Crystal record: BaCaRuInO6 (F-43m)

BaCaRuInO6 was modelled from Ba2RuAlO6 (Fm-3m) by replacing 50% of the Ba by Ca in an ordered pattern, then replacing Al by In.

Method
Our DFT code relaxed the cell in HSE06, with our DFT code's soft PAW datasets, plane waves to 420 eV, Gaussian smearing of 0.1 eV. A copy was also relaxed with r2SCAN (our DFT code) and the machine-learned potential SevenNet-l3i5.

Computing times, on virtual CPUs of a shared AMD EPYC server
Method | k-points | One run
HSE06 (our DFT code) | 8×8×8 | 58 s on 16 CPUs
HSE06 (VASP) | 3×3×3 | not given
r2SCAN (our DFT code) | 8×8×8 | 1.7 min on 1 CPU
SCAN (VASP) | 8×8×8 | not given
MVS (VASP) | 8×8×8 | not given
SevenNet-l3i5 | n/a | under 1 s on 1 CPU
PBEsol+DMFT (w2dynamics) | 12×12×12 | not given
One run is the wall time to compute the 10-atom cell from scratch, at fixed geometry with those k-points, plus any analysis of its bands, orbitals and charges, which differs between methods. Semilocal runs correct the energies, forces and stresses of HSE06 (VASP) for a coarse k-mesh, and a single run's time leaves them out. DMFT's k-points and times are for primitive cells, which can have fewer atoms, and one run covers its bands and all the iterations of its loop.

A machine-learned potential finds that this structure, once disturbed, distorts and gains at least 56 meV per atom. Bulk BaCaRuInO6 was computed with parallel spins. At its relaxed geometry under PBEsol, the lower of two antiparallel starts ends about 70 meV per magnetic atom lower, so the moment, gap and stability given are not the ground state's. A review of the runs doubts the band gap, spin moment per atom, volume per atom and formation energy from PBEsol (CP2K), as the run may have ended in a false, metastable or unconverged electronic or spin state.

Structure
The crystal is cubic (F-43m). Its primitive cell in POSCAR format:
BaCaRuInO6
1.0
0 4.0409 4.0409
4.0409 0 4.0409
4.0409 4.0409 0
O In Ru Ca Ba
6 1 1 1 1
Direct
0.7384 0.2616 0.2616
0.2616 0.7384 0.7384
0.2616 0.7384 0.2616
0.7384 0.2616 0.7384
0.2616 0.2616 0.7384
0.7384 0.7384 0.2616
0 0 0
0.5 0.5 0.5
0.25 0.25 0.25
0.75 0.75 0.75

Stability
At 0 K, PBEsol in our DFT code finds it unstable in this magnetic order.

Properties
Property | Method and value
Band gap (eV) | HSE06 gives 2.39, r2SCAN gives 1.08
Formation energy (eV/atom) | HSE06 gives −1.924, r2SCAN gives −2.125, SevenNet-l3i5 gives −1.811
Spin moment per atom (μB) | HSE06 gives 0.30, r2SCAN gives 0.30
Volume per atom (Å³) | HSE06 gives 13.20, r2SCAN gives 13.32, SevenNet-l3i5 gives 13.84

Local-orbital PBEsol in the program CP2K disagrees on the spin moment per atom, giving 0.00 μB. All-electron LDA in the program FLEUR disagrees on the band gap, giving 0.00 eV. Dynamical mean-field theory (PBEsol+DMFT in w2dynamics; U = 4.8 eV and J = 0.62 eV on Ru d; a static U of 8 eV on O p) describes the paramagnet at 600 K. Such results depend on U and J, and a gap is typically 0.6 eV off. The paramagnet is an insulator, whose states are 52% Ru d just below the gap and 73% just above. It has a gap of about 1.4 eV and unscreened d moments of up to 2.4 μB.